Relaxed structures: CdCl2

Biaxial strain was applied to a sheet of CdCl2 in its plane. Positive strain is tensile. Only the atoms relaxed in the strained cells.

A sheet of CdCl2, -1% biaxial strain in its plane, relaxed in PBEsol (ABINIT):
3
Lattice="3.779 0 0 -1.8895 3.2727 0 0 0 15.89" pbc="T T F"
Cl 1.89 1.091 6.495
Cd 0 0 7.945
Cl 0 2.182 9.395

A sheet of CdCl2, +1% biaxial strain in its plane, relaxed in PBEsol (ABINIT):
3
Lattice="3.8554 0 0 -1.9277 3.3388 0 0 0 15.89" pbc="T T F"
Cl 1.928 1.113 6.536
Cd 0 0 7.945
Cl 0 2.226 9.354

A sheet of CdCl2, +2% biaxial strain in its plane, relaxed in PBEsol (ABINIT):
3
Lattice="3.8935 0 0 -1.9468 3.3719 0 0 0 15.89" pbc="T T F"
Cl 1.947 1.124 6.556
Cd 0 0 7.945
Cl 0 2.248 9.334
